Relaxed structures: Ba2BiTaO6

Biaxial strain was applied to Ba2BiTaO6 in the (10-10) plane. Positive strain is tensile. The atoms and the rest of the lattice relaxed, so that the only stress is the imposed one.

Ba2BiTaO6 (R-3), +0.8% biaxial strain in the (10-10) plane, relaxed in PBEsol (VASP) (doubtful: the cells may differ in a second way, such as a distortion that only some of them made, so their differences needn't come from the stated change):
{"group": "P-1", "cell": {"a": 6.017, "b": 6.017, "c": 6.06, "alpha": 61.08, "beta": 60.27, "gamma": 60.35}, "sites": [["Ba", "2i", 0.2489, 0.2463, 0.2563], ["Bi", "1a", 0, 0, 0], ["O", "2i", 0.2304, 0.7585, 0.3098], ["O", "2i", 0.2675, 0.6618, 0.7965], ["O", "2i", 0.3078, 0.232, 0.6904], ["Ta", "1h", 0.5, 0.5, 0.5]]}

Ba2BiTaO6 (R-3), +1.6% biaxial strain in the (10-10) plane, relaxed in PBEsol (VASP) (doubtful: the cells may differ in a second way, such as a distortion that only some of them made, so their differences needn't come from the stated change):
{"group": "P-1", "cell": {"a": 5.995, "b": 6.014, "c": 6.028, "alpha": 60.97, "beta": 61.92, "gamma": 61.04}, "sites": [["Ba", "2i", 0.2487, 0.2507, 0.2553], ["Bi", "1a", 0, 0, 0], ["O", "2i", 0.2246, 0.3157, 0.7], ["O", "2i", 0.2547, 0.7771, 0.6816], ["O", "2i", 0.3365, 0.7265, 0.2047], ["Ta", "1h", 0.5, 0.5, 0.5]]}

Ba2BiTaO6 (R-3), +2.4% biaxial strain in the (10-10) plane, relaxed in PBEsol (VASP) (doubtful: the cells may differ in a second way, such as a distortion that only some of them made, so their differences needn't come from the stated change):
{"group": "P-1", "cell": {"a": 5.984, "b": 6.0, "c": 6.026, "alpha": 61.52, "beta": 61.55, "gamma": 62.69}, "sites": [["Ba", "2i", 0.2498, 0.2541, 0.2527], ["Bi", "1a", 0, 0, 0], ["O", "2i", 0.2251, 0.7056, 0.3158], ["O", "2i", 0.2584, 0.6765, 0.7806], ["O", "2i", 0.3351, 0.2051, 0.7181], ["Ta", "1h", 0.5, 0.5, 0.5]]}

Ba2BiTaO6 (R-3), +2.4% biaxial strain in the (10-10) plane, other dimensions held, relaxed in PBEsol (VASP) (doubtful: the cells may differ in a second way, such as a distortion that only some of them made, so their differences needn't come from the stated change):
{"group": "P-1", "cell": {"a": 6.112, "b": 6.125, "c": 6.125, "alpha": 61.18, "beta": 60.33, "gamma": 60.33}, "sites": [["Ba", "2i", 0.2494, 0.2563, 0.2472], ["Bi", "1a", 0, 0, 0], ["O", "2i", 0.2319, 0.3108, 0.756], ["O", "2i", 0.2738, 0.7917, 0.6654], ["O", "2i", 0.3044, 0.695, 0.238], ["Ta", "1h", 0.5, 0.5, 0.5]]}
